Relaxed structures: PbZnO2

One point defect at a time was put into PbZnO2: O vacancy (next to 4 Pb); Zn vacancy; Pb-on-Zn antisite. The perfect cell has 32 atoms. Its lattice was held, and the atoms relaxed.

PbZnO2 (P4/nmm), relaxed in PBEsol (Quantum ESPRESSO):
{"group": "P4/nmm", "origin": 2, "cell": {"a": 3.974, "c": 8.885}, "sites": [["O", "2a", 0.25, 0.75, 0], ["O", "2b", 0.25, 0.75, 0.5], ["Pb", "2c", 0.25, 0.25, 0.3667], ["Zn", "2c", 0.25, 0.25, 0.0317]]}

A neutral O vacancy (next to 4 Pb) in PbZnO2 (P4/nmm), 32-atom cell, relaxed in PBEsol (Quantum ESPRESSO):
{"group": "I-4m2", "cell": {"a": 7.947, "c": 17.771}, "sites": [["O", "2a", 0, 0, 0], ["O", "2b", 0, 0, 0.5], ["O", "2d", 0, 0.5, 0.75], ["O", "4e", 0, 0, 0.2421], ["O", "4f", 0, 0.5, 0.0017], ["O", "8g", 0.2498, 0.2498, 0.5], ["O", "8h", 0.2477, 0.2523, 0.25], ["Pb", "8i", 0, 0.2448, 0.6854], ["Pb", "8i", 0, 0.263, 0.1833], ["Zn", "8i", 0, 0.2491, 0.0168], ["Zn", "8i", 0, 0.2504, 0.5148]]}

A neutral Zn vacancy in PbZnO2 (P4/nmm), 32-atom cell, spin-polarized, relaxed in PBEsol (Quantum ESPRESSO):
{"group": "I4mm", "cell": {"a": 7.947, "c": 17.771}, "sites": [["O", "8d", 0, 0.2433, 0.753], ["O", "8d", 0, 0.2494, 0.4996], ["O", "8d", 0, 0.2508, 0.9996], ["O", "8d", 0, 0.2678, 0.2466], ["Pb", "2a", 0, 0, 0.0706], ["Pb", "2a", 0, 0, 0.5664], ["Pb", "4b", 0, 0.5, 0.066], ["Pb", "8c", 0.2493, 0.2493, 0.9332], ["Zn", "2a", 0, 0, 0.7466], ["Zn", "4b", 0, 0.5, 0.2413], ["Zn", "8c", 0.2389, 0.2389, 0.2596]]}

A neutral Pb-on-Zn antisite in PbZnO2 (P4/nmm), 32-atom cell, relaxed in PBEsol (Quantum ESPRESSO):
{"group": "I4mm", "cell": {"a": 7.947, "c": 17.771}, "sites": [["O", "8d", 0, 0.2462, 0.4976], ["O", "8d", 0, 0.2486, 0.7391], ["O", "8d", 0, 0.26, 0.9918], ["O", "8d", 0, 0.264, 0.2776], ["Pb", "2a", 0, 0, 0.0493], ["Pb", "2a", 0, 0, 0.2244], ["Pb", "2a", 0, 0, 0.5628], ["Pb", "4b", 0, 0.5, 0.063], ["Pb", "8c", 0.2448, 0.2448, 0.4292], ["Zn", "2a", 0, 0, 0.7163], ["Zn", "4b", 0, 0.5, 0.2437], ["Zn", "8c", 0.2397, 0.2397, 0.7732]]}
